Relaxed structures: ZrSnS2Se2

Biaxial strain was applied to a sheet of ZrSnS2Se2 in its plane. Positive strain is tensile. Only the atoms relaxed in the strained cells.

A sheet of ZrSnS2Se2, -1% biaxial strain in its plane, relaxed in PBEsol (VASP):
6
Lattice="3.6478 0 0 0 6.4783 0 0 0 16.2231" pbc="T T F"
Se 0 4.295 6.478
S 1.824 1.034 6.671
Zr 0 0 8.112
Sn 1.824 3.239 8.112
S 1.824 5.445 9.552
Se 0 2.183 9.746

A sheet of ZrSnS2Se2, +1% biaxial strain in its plane, relaxed in PBEsol (VASP):
6
Lattice="3.7215 0 0 0 6.6091 0 0 0 16.2231" pbc="T T F"
Se 0 4.373 6.512
S 1.861 1.05 6.709
Zr 0 0 8.112
Sn 1.861 3.305 8.112
S 1.861 5.559 9.514
Se 0 2.236 9.711

A sheet of ZrSnS2Se2, +2% biaxial strain in its plane, relaxed in PBEsol (VASP):
6
Lattice="3.7583 0 0 0 6.6746 0 0 0 16.2231" pbc="T T F"
Se 0 4.412 6.53
S 1.879 1.058 6.73
Zr 0 0 8.112
Sn 1.879 3.337 8.112
S 1.879 5.616 9.493
Se 0 2.262 9.693
